Relaxed structures: VPdS2

In VPdS2, every V atom was replaced by Ti, Fe or Co. Each began in the structure of VPdS2, and the atoms and the lattice relaxed within its symmetry.

VPdS2 (P-6m2), relaxed in r2SCAN (our DFT code):
{"group": "P-6m2", "cell": {"a": 3.131, "c": 7.508}, "sites": [["Pd", "1e", "2/3", "1/3", 0], ["S", "2i", "2/3", "1/3", 0.3052], ["V", "1b", 0, 0, 0.5]]}

VPdS2 (P-6m2), relaxed in LDA (GPAW):
{"group": "P-6m2", "cell": {"a": 3.032, "c": 7.442}, "sites": [["Pd", "1e", "2/3", "1/3", 0], ["S", "2i", "2/3", "1/3", 0.3024], ["V", "1b", 0, 0, 0.5]]}

VPdS2 (P-6m2), relaxed in OFR2 (VASP):
{"group": "P-6m2", "cell": {"a": 3.096, "c": 7.511}, "sites": [["Pd", "1e", "2/3", "1/3", 0], ["S", "2i", "2/3", "1/3", 0.3042], ["V", "1b", 0, 0, 0.5]]}

VPdS2 (P-6m2), relaxed in r2SCAN+rVV10 (our DFT code):
{"group": "P-6m2", "cell": {"a": 3.109, "c": 7.504}, "sites": [["Pd", "1e", "2/3", "1/3", 0], ["S", "2i", "2/3", "1/3", 0.3045], ["V", "1b", 0, 0, 0.5]]}

VPdS2 (P-6m2), relaxed in HSE06 (our DFT code):
{"group": "P-6m2", "cell": {"a": 3.103, "c": 7.465}, "sites": [["Pd", "1e", "2/3", "1/3", 0], ["S", "2i", "2/3", "1/3", 0.3059], ["V", "1b", 0, 0, 0.5]]}

TiPdS2 (P-6m2), relaxed in r2SCAN (our DFT code):
{"group": "P-6m2", "cell": {"a": 3.323, "c": 7.512}, "sites": [["Pd", "1e", "2/3", "1/3", 0], ["S", "2i", "2/3", "1/3", 0.3037], ["Ti", "1b", 0, 0, 0.5]]}

TiPdS2 (P-6m2), relaxed in OFR2 (VASP):
{"group": "P-6m2", "cell": {"a": 3.285, "c": 7.508}, "sites": [["Pd", "1e", "2/3", "1/3", 0], ["S", "2i", "2/3", "1/3", 0.3029], ["Ti", "1b", 0, 0, 0.5]]}

TiPdS2 (P-6m2), relaxed in r2SCAN+rVV10 (our DFT code):
{"group": "P-6m2", "cell": {"a": 3.3, "c": 7.508}, "sites": [["Pd", "1e", "2/3", "1/3", 0], ["S", "2i", "2/3", "1/3", 0.303], ["Ti", "1b", 0, 0, 0.5]]}

TiPdS2 (P-6m2), relaxed in HSE06 (our DFT code):
{"group": "P-6m2", "cell": {"a": 3.313, "c": 7.477}, "sites": [["Pd", "1e", "2/3", "1/3", 0], ["S", "2i", "2/3", "1/3", 0.3045], ["Ti", "1b", 0, 0, 0.5]]}

FePdS2 (P-6m2), spin-polarized, relaxed in PBEsol (our DFT code):
{"group": "P-6m2", "cell": {"a": 3.055, "c": 7.261}, "sites": [["Fe", "1b", 0, 0, 0.5], ["Pd", "1e", "2/3", "1/3", 0], ["S", "2i", "2/3", "1/3", 0.3113]]}

FePdS2 (P-6m2), spin-polarized, relaxed in OFR2 (VASP) (doubtful):
{"group": "P-6m2", "cell": {"a": 3.105, "c": 7.322}, "sites": [["Fe", "1b", 0, 0, 0.5], ["Pd", "1e", "2/3", "1/3", 0], ["S", "2i", "2/3", "1/3", 0.3103]]}

FePdS2 (P-6m2), spin-polarized, relaxed in r2SCAN+rVV10 (our DFT code):
{"group": "P-6m2", "cell": {"a": 3.135, "c": 7.375}, "sites": [["Fe", "1b", 0, 0, 0.5], ["Pd", "1e", "2/3", "1/3", 0], ["S", "2i", "2/3", "1/3", 0.3074]]}

FePdS2 (P-6m2), spin-polarized, relaxed in HSE06 (our DFT code):
{"group": "P-6m2", "cell": {"a": 3.266, "c": 7.347}, "sites": [["Fe", "1b", 0, 0, 0.5], ["Pd", "1e", "2/3", "1/3", 0], ["S", "2i", "2/3", "1/3", 0.3088]]}

CoPdS2 (P-6m2), relaxed in PBEsol (our DFT code):
{"group": "P-6m2", "cell": {"a": 3.085, "c": 7.183}, "sites": [["Co", "1b", 0, 0, 0.5], ["Pd", "1e", "2/3", "1/3", 0], ["S", "2i", "2/3", "1/3", 0.3138]]}

CoPdS2 (P-6m2), relaxed in LDA (GPAW):
{"group": "P-6m2", "cell": {"a": 3.058, "c": 7.139}, "sites": [["Co", "1b", 0, 0, 0.5], ["Pd", "1e", "2/3", "1/3", 0], ["S", "2i", "2/3", "1/3", 0.3132]]}

CoPdS2 (P-6m2), relaxed in OFR2 (VASP):
{"group": "P-6m2", "cell": {"a": 3.109, "c": 7.22}, "sites": [["Co", "1b", 0, 0, 0.5], ["Pd", "1e", "2/3", "1/3", 0], ["S", "2i", "2/3", "1/3", 0.3142]]}

CoPdS2 (P-6m2), relaxed in r2SCAN+rVV10 (our DFT code):
{"group": "P-6m2", "cell": {"a": 3.117, "c": 7.212}, "sites": [["Co", "1b", 0, 0, 0.5], ["Pd", "1e", "2/3", "1/3", 0], ["S", "2i", "2/3", "1/3", 0.3145]]}

CoPdS2 (P-6m2), relaxed in HSE06 (our DFT code):
{"group": "P-6m2", "cell": {"a": 3.119, "c": 7.188}, "sites": [["Co", "1b", 0, 0, 0.5], ["Pd", "1e", "2/3", "1/3", 0], ["S", "2i", "2/3", "1/3", 0.3157]]}

FePdS2 (P-6m2), held on the lattice of VPdS2, spin-polarized, relaxed in r2SCAN (our DFT code):
{"group": "P-6m2", "cell": {"a": 3.13, "c": 7.508}, "sites": [["Fe", "1b", 0, 0, 0.5], ["Pd", "1e", "2/3", "1/3", 0], ["S", "2i", "2/3", "1/3", 0.3069]]}

FePdS2 (P-6m2), held on the lattice of VPdS2, spin-polarized, relaxed in PBEsol (our DFT code):
{"group": "P-6m2", "cell": {"a": 3.061, "c": 7.49}, "sites": [["Fe", "1b", 0, 0, 0.5], ["Pd", "1e", "2/3", "1/3", 0], ["S", "2i", "2/3", "1/3", 0.3083]]}

FePdS2 (P-6m2), held on the lattice of VPdS2, spin-polarized, relaxed in OFR2 (VASP):
{"group": "P-6m2", "cell": {"a": 3.096, "c": 7.51}, "sites": [["Fe", "1b", 0, 0, 0.5], ["Pd", "1e", "2/3", "1/3", 0], ["S", "2i", "2/3", "1/3", 0.3081]]}

FePdS2 (P-6m2), held on the lattice of VPdS2, spin-polarized, relaxed in r2SCAN+rVV10 (our DFT code):
{"group": "P-6m2", "cell": {"a": 3.109, "c": 7.504}, "sites": [["Fe", "1b", 0, 0, 0.5], ["Pd", "1e", "2/3", "1/3", 0], ["S", "2i", "2/3", "1/3", 0.3064]]}

FePdS2 (P-6m2), held on the lattice of VPdS2, spin-polarized, relaxed in HSE06 (our DFT code):
{"group": "P-6m2", "cell": {"a": 3.103, "c": 7.467}, "sites": [["Fe", "1b", 0, 0, 0.5], ["Pd", "1e", "2/3", "1/3", 0], ["S", "2i", "2/3", "1/3", 0.3051]]}
